Relaxed structures: CuZnAs

In CuZnAs, one As atom in 8 was replaced by Si or S. All runs used one cell of 24 atoms, in which the atoms and the lattice relaxed.

CuZnAs (Cmc21), relaxed in r2SCAN:
{"group": "Cmc2_1", "cell": {"a": 4.146, "b": 7.181, "c": 7.148}, "sites": [["As", "4a", 0, 0.3334, 0.5409], ["Cu", "4a", 0, 0.0001, 0.4999], ["Zn", "4a", 0, 0.3333, 0.8809]]}

CuZnAs (started in Cmc21), relaxed in PBEsol:
{"group": "P6_3mc", "cell": {"a": 4.121, "c": 7.122}, "sites": [["As", "2b", "1/3", "2/3", 0.4583], ["Cu", "2a", 0, 0, 0.0009], ["Zn", "2b", "1/3", "2/3", 0.1191]]}

CuZnAs (Cmc21), relaxed in r2SCAN+D3(BJ)-ATM:
{"group": "Cmc2_1", "cell": {"a": 4.132, "b": 7.156, "c": 7.092}, "sites": [["As", "4a", 0, 0.3334, 0.4596], ["Cu", "4a", 0, 0, 0.4999], ["Zn", "4a", 0, 0.3333, 0.1187]]}

CuZnAs (started in Cmc21), relaxed in HSE06:
{"group": "P6_3mc", "cell": {"a": 4.185, "c": 7.182}, "sites": [["As", "2b", "1/3", "2/3", 0.4626], ["Cu", "2a", 0, 0, 0.4943], ["Zn", "2b", "1/3", "2/3", 0.1215]]}

Si substituting for As in CuZnAs (Cmc21), 1 in 8, relaxed in r2SCAN:
24
Lattice="-4.1167 0.0003 -7.2018 4.1167 0.0003 -7.2018 4.1167 -7.1315 0.0003" pbc="T T T"
Cu 4.117 -7.128 -14.386
Cu 2.065 -3.568 -14.363
Si 4.117 -4.75 -11.057
As 2.071 -1.183 -11.095
Cu 4.117 -7.095 -10.889
Cu 2.089 -3.581 -10.883
Zn 2.15 -5.892 -9.958
Zn 0 -2.371 -9.988
As 2.048 -5.941 -7.516
As 6.186 -5.941 -7.516
As 0 -2.384 -7.542
As 4.117 -2.375 -7.49
Cu 0 -0.001 -7.269
Cu 2.052 -3.568 -7.161
Zn 4.117 -4.779 -6.323
Zn -2.038 -1.176 -6.329
Zn 2.038 -1.176 -6.329
Zn 0 -4.757 -6.223
As 4.117 -4.764 -3.888
As 2.046 -1.183 -3.893
Cu 2.027 -3.581 -3.682
Cu 0 0 -3.462
Zn 1.966 -5.892 -2.756
Zn 0 -2.482 -2.736

Si substituting for As in CuZnAs (Cmc21), 1 in 8, relaxed in PBEsol:
24
Lattice="-4.0979 -0.0002 -7.1543 4.0979 -0.0002 -7.1543 4.0979 -7.0982 -0.0002" pbc="T T T"
Cu 0 -0.001 -14.285
Cu 2.055 -3.548 -14.218
Si 4.098 -4.731 -10.983
As 2.067 -1.175 -11.022
Cu 4.098 -7.07 -10.834
Cu 2.077 -3.563 -10.85
Zn 2.141 -5.863 -9.899
Zn 0 -2.365 -9.936
As 2.036 -5.907 -7.473
As 6.159 -5.907 -7.473
As 0 -2.379 -7.502
As 4.098 -2.368 -7.438
Cu 0 -0.001 -7.24
Cu 2.043 -3.548 -7.064
Zn 4.098 -4.769 -6.281
Zn -2.021 -1.161 -6.292
Zn 2.021 -1.161 -6.292
Zn 0 -4.741 -6.186
As 4.098 -4.75 -3.86
As 2.031 -1.175 -3.868
Cu 2.02 -3.563 -3.696
Cu 0 -0.003 -3.38
Zn 1.957 -5.862 -2.744
Zn 0 -2.477 -2.718

Si substituting for As in CuZnAs (Cmc21), 1 in 8, relaxed in r2SCAN+D3(BJ)-ATM:
24
Lattice="-4.1036 -0.0001 -7.1423 4.1036 -0.0001 -7.1423 4.1036 -7.1087 -0.0001" pbc="T T T"
Cu 4.104 -7.107 -14.269
Cu 2.058 -3.556 -14.237
Si 4.104 -4.736 -10.963
As 2.065 -1.179 -10.998
Cu 4.104 -7.074 -10.808
Cu 2.083 -3.57 -10.806
Zn 2.144 -5.873 -9.879
Zn 0 -2.365 -9.91
As 2.041 -5.921 -7.452
As 6.166 -5.921 -7.452
As 0 -2.378 -7.478
As 4.104 -2.369 -7.422
Cu 0 -0.001 -7.217
Cu 2.046 -3.556 -7.095
Zn 4.104 -4.767 -6.271
Zn -2.029 -1.171 -6.279
Zn 2.029 -1.171 -6.279
Zn 0 -4.743 -6.177
As 4.104 -4.751 -3.85
As 2.038 -1.179 -3.856
Cu 2.021 -3.57 -3.663
Cu 0 0 -3.418
Zn 1.96 -5.873 -2.736
Zn 0 -2.476 -2.713

Si substituting for As in CuZnAs (Cmc21), 1 in 8, relaxed in HSE06:
24
Lattice="-4.1546 0.0002 -7.2433 4.1546 0.0002 -7.2433 4.1546 -7.1974 0.0002" pbc="T T T"
Si 4.155 -4.794 -11.11
As 2.087 -1.196 -11.137
Cu 4.155 -7.162 -10.983
Cu 2.107 -3.614 -10.971
Zn 2.172 -5.947 -9.994
Zn 0 -2.392 -10.022
As 0 -2.403 -7.56
As 2.069 -5.998 -7.535
As 6.24 -5.998 -7.535
As 4.155 -2.396 -7.51
Cu 0 0 -7.35
Cu 2.073 -3.601 -7.257
Zn 0 -4.801 -6.257
Zn 4.155 -4.822 -6.34
Zn -2.058 -1.188 -6.348
Zn 2.058 -1.188 -6.348
As 4.155 -4.806 -3.887
As 2.067 -1.196 -3.894
Cu 2.048 -3.614 -3.728
Cu 0 0.001 -3.519
Zn 1.982 -5.947 -2.75
Zn 0 -2.506 -2.732
Cu 4.155 -7.195 -0.032
Cu 2.082 -3.601 -0.014

S substituting for As in CuZnAs (Cmc21), 1 in 8, relaxed in r2SCAN:
24
Lattice="-4.126 0.001 -7.1565 4.126 0.001 -7.1565 4.126 -7.138 0.004" pbc="T T T"
Cu 4.126 -7.117 -14.241
S 4.126 -4.748 -11.065
As 2.013 -1.223 -11
Cu 4.126 -7.019 -10.68
Cu 2.15 -3.639 -10.627
Zn 1.77 -6.113 -9.839
Zn 0 -2.396 -9.825
As 2.061 -5.948 -7.455
As 6.191 -5.948 -7.455
As 4.126 -2.358 -7.457
As 0 -2.366 -7.41
Cu 2.061 -3.563 -7.208
Cu 4.126 -7.126 -6.944
Zn 0 -4.739 -6.266
Zn 4.126 -4.73 -6.33
Zn -2.069 -1.188 -6.262
Zn 2.069 -1.188 -6.262
Cu 0 -0.019 -4.248
As 4.126 -4.72 -3.908
As 2.113 -1.224 -3.844
Cu 1.976 -3.64 -3.471
Zn 2.356 -6.114 -2.682
Zn 0 -2.085 -2.691
Cu 2.065 -3.564 -0.051

S substituting for As in CuZnAs (Cmc21), 1 in 8, relaxed in PBEsol (doubtful: this method may have relaxed the cell to another structure than the given one):
24
Lattice="-4.0838 -0.1603 -7.0725 4.0838 -0.1603 -7.0725 4.0838 -6.9957 -0.1569" pbc="T T T"
S 4.084 -5.053 -10.991
As 1.92 -1.72 -10.879
Cu 0 -0.295 -10.368
Cu 2.113 -4.104 -10.21
Zn 1.638 -6.596 -9.869
Zn 0 -2.893 -9.52
As 2.072 -5.712 -7.651
As 6.095 -5.712 -7.651
Cu 2.031 -3.359 -7.702
As 4.084 -2.173 -7.365
Cu 0 -6.816 -7.35
As 0 -2.269 -7.137
Cu 4.084 -6.866 -7.047
Zn 4.084 -4.451 -6.379
Zn 0 -4.599 -6.226
Zn -2.084 -1.062 -6.165
Zn 2.084 -1.062 -6.165
Cu 0 -0.389 -4.345
As 4.084 -4.913 -4.034
As 2.164 -1.559 -3.807
Cu 1.971 -3.944 -3.138
Zn 2.446 -6.436 -2.797
Zn 0 -2.352 -2.692
Cu 2.053 -3.199 -0.63

S substituting for As in CuZnAs (Cmc21), 1 in 8, relaxed in r2SCAN+D3(BJ)-ATM:
24
Lattice="-4.111 0.0019 -7.0963 4.111 0.0019 -7.0963 4.111 -7.1103 0.0048" pbc="T T T"
Cu 4.111 -7.085 -14.127
S 4.111 -4.73 -10.949
As 2.001 -1.22 -10.903
Cu 4.111 -6.989 -10.552
Cu 2.144 -3.627 -10.507
Zn 1.744 -6.096 -9.761
Zn 0 -2.389 -9.74
As 2.051 -5.922 -7.393
As 6.171 -5.922 -7.393
As 4.111 -2.345 -7.393
As 0 -2.358 -7.338
Cu 2.053 -3.547 -7.166
Cu 4.111 -7.095 -6.91
Zn 4.111 -4.709 -6.287
Zn 0 -4.717 -6.199
Zn -2.06 -1.18 -6.211
Zn 2.06 -1.18 -6.211
Cu 0 -0.021 -4.257
As 4.111 -4.696 -3.879
As 2.11 -1.222 -3.807
Cu 1.967 -3.629 -3.41
Zn 2.367 -6.098 -2.665
Zn 0 -2.061 -2.673
Cu 2.058 -3.549 -0.07

S substituting for As in CuZnAs (Cmc21), 1 in 8, relaxed in HSE06:
24
Lattice="-4.1593 -0.0166 -7.2091 4.1593 -0.0166 -7.2091 4.1593 -7.1968 -0.0136" pbc="T T T"
S 4.159 -4.815 -11.156
As 2.036 -1.233 -11.06
Cu 4.159 -7.076 -10.732
Cu 2.198 -3.68 -10.748
Zn 1.664 -6.223 -9.874
Zn 0 -2.412 -9.885
As 2.068 -6.025 -7.496
As 6.251 -6.025 -7.496
As 4.159 -2.431 -7.475
As 0 -2.431 -7.45
Cu 2.078 -3.625 -7.286
Cu 0 -0.027 -7.147
Zn 0 -4.84 -6.293
Zn 4.159 -4.845 -6.348
Zn -2.079 -1.215 -6.295
Zn 2.079 -1.215 -6.295
Cu 4.159 -7.189 -4.448
As 4.159 -4.721 -3.916
As 2.123 -1.217 -3.851
Cu 1.961 -3.663 -3.539
Zn 2.495 -6.206 -2.665
Zn 0 -1.979 -2.65
Cu 2.081 -3.608 -0.077
Cu 0 -0.016 -0.068
